Orthorhombic WAsBi from first principles

WAsBi was modelled from WSbBi (Pmn21; itself made from CrSb2 by substitution) by replacing Sb by As.

We optimised the atoms and lattice with plane-wave PBE in our DFT code, keeping the symmetry. We then ran r2SCAN (VASP) on the result. For comparison we relaxed it with the machine-learned potential PET-OMAD-S.

Computing times, on virtual CPUs of a shared Intel Xeon (Granite Rapids) server
Method | k-points | One run
PBE (our DFT code) | 11×5×6 | 2.8 min on 1 CPU
r2SCAN (VASP) | 11×5×6 | not given
PET-OMAD-S | n/a | under 1 s on 1 CPU
One run is the wall time to compute the 6-atom cell from scratch, at fixed geometry with those k-points, plus any analysis of its bands, orbitals and charges, which differs between methods.

A machine-learned potential finds that this structure, once disturbed, distorts and gains at least 22 meV per atom. The density of states is a broadened average over interpolated bands, and can be 20% or more from the value at the Fermi level itself.

{"space_group": "Pmn21 (No. 31)", "abc_angstrom": [3.231, 6.846, 6.214], "angles": [90, 90, 90], "sites": [["As", "2a", 0, 0.4051, 0.2058], ["W", "2a", 0, 0.717, 0.9813], ["Bi", "2a", 0, 0.1131, 0.8129]]}

At 0 K, PET-OMAD-S finds a vibration that is very soft or unstable. In PBE it is unstable against its elements.

Formation energy (eV/atom): PBE gives 0.420, PET-OMAD-S gives 0.404
Volume per atom (Å³): PBE gives 22.91, PET-OMAD-S gives 21.62
Bulk modulus (GPa): PET-OMAD-S gives 110
Density of states at E_F (states/eV per atom): PBE gives 0.55, r2SCAN gives 0.49

It has no band gap in PBE, and the states at the Fermi level are mainly W d.